Relaxed structures: CrCo2Zn2

In CrCo2Zn2, one Cr atom in 5 was replaced by Ti or Mn. All runs used one cell of 25 atoms, in which the atoms and the lattice relaxed.

CrCo2Zn2 (I4/mmm), relaxed in BEEF-vdW (VASP):
{"group": "I4/mmm", "cell": {"a": 2.62, "c": 17.779}, "sites": [["Co", "4e", 0, 0, 0.4103], ["Cr", "2a", 0, 0, 0], ["Zn", "4e", 0, 0, 0.1886]]}

CrCo2Zn2 (I4/mmm), relaxed in HSE06 (our DFT code):
{"group": "I4/mmm", "cell": {"a": 2.587, "c": 17.378}, "sites": [["Co", "4e", 0, 0, 0.4105], ["Cr", "2a", 0, 0, 0], ["Zn", "4e", 0, 0, 0.1874]]}

Ti substituting for Cr in CrCo2Zn2 (I4/mmm), 1 in 5, relaxed in r2SCAN (our DFT code):
{"group": "I4/m", "cell": {"a": 5.862, "c": 17.094}, "sites": [["Co", "4e", 0, 0, 0.4063], ["Co", "16i", 0.1028, 0.3042, 0.0925], ["Cr", "8h", 0.0788, 0.2951, 0.5], ["Ti", "2a", 0, 0, 0], ["Zn", "4e", 0, 0, 0.1894], ["Zn", "16i", 0.1015, 0.3008, 0.3086]]}

Ti substituting for Cr in CrCo2Zn2 (I4/mmm), 1 in 5, relaxed in PBEsol (our DFT code):
{"group": "I4/m", "cell": {"a": 5.82, "c": 17.161}, "sites": [["Co", "4e", 0, 0, 0.4066], ["Co", "16i", 0.1025, 0.3039, 0.0924], ["Cr", "8h", 0.0803, 0.2945, 0.5], ["Ti", "2a", 0, 0, 0], ["Zn", "4e", 0, 0, 0.1895], ["Zn", "16i", 0.1014, 0.3007, 0.3085]]}

Ti substituting for Cr in CrCo2Zn2 (I4/mmm), 1 in 5, relaxed in BEEF-vdW (VASP):
{"group": "I4/m", "cell": {"a": 5.939, "c": 17.576}, "sites": [["Co", "4e", 0, 0, 0.4077], ["Co", "16i", 0.1024, 0.304, 0.0908], ["Cr", "8h", 0.0812, 0.2937, 0.5], ["Ti", "2a", 0, 0, 0], ["Zn", "4e", 0, 0, 0.1874], ["Zn", "16i", 0.1014, 0.3008, 0.3103]]}

Ti substituting for Cr in CrCo2Zn2 (I4/mmm), 1 in 5, relaxed in r2SCAN+rVV10 (our DFT code):
{"group": "I4/m", "cell": {"a": 5.842, "c": 17.008}, "sites": [["Co", "4e", 0, 0, 0.406], ["Co", "16i", 0.1028, 0.304, 0.093], ["Cr", "8h", 0.0786, 0.2956, 0.5], ["Ti", "2a", 0, 0, 0], ["Zn", "4e", 0, 0, 0.19], ["Zn", "16i", 0.1014, 0.3007, 0.3082]]}

Ti substituting for Cr in CrCo2Zn2 (I4/mmm), 1 in 5, relaxed in HSE06 (our DFT code) (doubtful: the cells may differ in a second way, such as a distortion that only some of them made, so their differences needn't come from the stated change):
{"group": "I4/m", "cell": {"a": 6.028, "c": 16.449}, "sites": [["Co", "4e", 0, 0, 0.4166], ["Co", "16i", 0.1042, 0.3004, 0.0927], ["Cr", "8h", 0.0735, 0.3275, 0.5], ["Ti", "2a", 0, 0, 0], ["Zn", "4e", 0, 0, 0.1887], ["Zn", "16i", 0.0994, 0.2973, 0.3119]]}

Mn substituting for Cr in CrCo2Zn2 (I4/mmm), 1 in 5, relaxed in r2SCAN (our DFT code):
{"group": "I4/m", "cell": {"a": 5.758, "c": 17.358}, "sites": [["Co", "4e", 0, 0, 0.4113], ["Co", "16i", 0.1002, 0.2994, 0.0913], ["Cr", "8h", 0.1078, 0.3066, 0.5], ["Mn", "2a", 0, 0, 0], ["Zn", "4e", 0, 0, 0.1906], ["Zn", "16i", 0.0992, 0.299, 0.31]]}

Mn substituting for Cr in CrCo2Zn2 (I4/mmm), 1 in 5, relaxed in PBEsol (our DFT code):
{"group": "I4/m", "cell": {"a": 5.726, "c": 17.405}, "sites": [["Co", "4e", 0, 0, 0.4108], ["Co", "16i", 0.1002, 0.2992, 0.0911], ["Cr", "8h", 0.1061, 0.3052, 0.5], ["Mn", "2a", 0, 0, 0], ["Zn", "4e", 0, 0, 0.1908], ["Zn", "16i", 0.0992, 0.2993, 0.3098]]}

Mn substituting for Cr in CrCo2Zn2 (I4/mmm), 1 in 5, relaxed in BEEF-vdW (VASP):
{"group": "I4/m", "cell": {"a": 5.842, "c": 17.819}, "sites": [["Co", "4e", 0, 0, 0.4125], ["Co", "16i", 0.1003, 0.2994, 0.0898], ["Cr", "8h", 0.1066, 0.3058, 0.5], ["Mn", "2a", 0, 0, 0], ["Zn", "4e", 0, 0, 0.189], ["Zn", "16i", 0.0991, 0.2991, 0.3116]]}

Mn substituting for Cr in CrCo2Zn2 (I4/mmm), 1 in 5, relaxed in r2SCAN+rVV10 (our DFT code):
{"group": "I4/m", "cell": {"a": 5.743, "c": 17.251}, "sites": [["Co", "4e", 0, 0, 0.4108], ["Co", "16i", 0.1002, 0.2994, 0.0916], ["Cr", "8h", 0.1074, 0.306, 0.5], ["Mn", "2a", 0, 0, 0], ["Zn", "4e", 0, 0, 0.191], ["Zn", "16i", 0.0992, 0.2991, 0.3095]]}

Mn substituting for Cr in CrCo2Zn2 (I4/mmm), 1 in 5, relaxed in HSE06 (our DFT code) (doubtful: the cells may differ in a second way, such as a distortion that only some of them made, so their differences needn't come from the stated change):
{"group": "I4/m", "cell": {"a": 5.81, "c": 17.23}, "sites": [["Co", "4e", 0, 0, 0.4174], ["Co", "16i", 0.1017, 0.299, 0.0905], ["Cr", "8h", 0.1071, 0.3189, 0.5], ["Mn", "2a", 0, 0, 0], ["Zn", "4e", 0, 0, 0.1878], ["Zn", "16i", 0.0982, 0.2979, 0.3132]]}
